Relaxed structures: HfZr2NbN4

In HfZr2NbN4, every Nb atom was replaced by V, Mo or Ru. Each began in the structure of HfZr2NbN4, and the atoms and the lattice relaxed within its symmetry.

HfZr2NbN4 (I4/mmm), relaxed in PBEsol:
{"group": "I4/mmm", "cell": {"a": 4.498, "c": 8.992}, "sites": [["Hf", "2b", 0, 0, 0.5], ["N", "4c", 0, 0.5, 0], ["N", "4e", 0, 0, 0.2532], ["Nb", "2a", 0, 0, 0], ["Zr", "4d", 0, 0.5, 0.25]]}

HfZr2VN4 (I4/mmm), spin-polarized, not the ground state, relaxed in PBEsol:
{"group": "I4/mmm", "cell": {"a": 4.471, "c": 8.87}, "sites": [["Hf", "2b", 0, 0, 0.5], ["N", "4c", 0, 0.5, 0], ["N", "4e", 0, 0, 0.249], ["V", "2a", 0, 0, 0], ["Zr", "4d", 0, 0.5, 0.25]]}

HfZr2MoN4 (I4/mmm), unstable to distortion according to a learned potential, relaxed in PBEsol:
{"group": "I4/mmm", "cell": {"a": 4.49, "c": 8.907}, "sites": [["Hf", "2b", 0, 0, 0.5], ["Mo", "2a", 0, 0, 0], ["N", "4c", 0, 0.5, 0], ["N", "4e", 0, 0, 0.2538], ["Zr", "4d", 0, 0.5, 0.25]]}

HfZr2RuN4 (I4/mmm), unstable to distortion according to a learned potential, relaxed in PBEsol:
{"group": "I4/mmm", "cell": {"a": 4.519, "c": 8.817}, "sites": [["Hf", "2b", 0, 0, 0.5], ["N", "4c", 0, 0.5, 0], ["N", "4e", 0, 0, 0.2542], ["Ru", "2a", 0, 0, 0], ["Zr", "4d", 0, 0.5, 0.25]]}

HfZr2VN4 (I4/mmm), held on the lattice of HfZr2NbN4, spin-polarized, relaxed in r2SCAN:
{"group": "I4/mmm", "cell": {"a": 4.53, "c": 9.059}, "sites": [["Hf", "2b", 0, 0, 0.5], ["N", "4c", 0, 0.5, 0], ["N", "4e", 0, 0, 0.2507], ["V", "2a", 0, 0, 0], ["Zr", "4d", 0, 0.5, 0.25]]}

HfZr2VN4 (I4/mmm), held on the lattice of HfZr2NbN4, spin-polarized, relaxed in PBEsol:
{"group": "I4/mmm", "cell": {"a": 4.498, "c": 8.992}, "sites": [["Hf", "2b", 0, 0, 0.5], ["N", "4c", 0, 0.5, 0], ["N", "4e", 0, 0, 0.25], ["V", "2a", 0, 0, 0], ["Zr", "4d", 0, 0.5, 0.25]]}
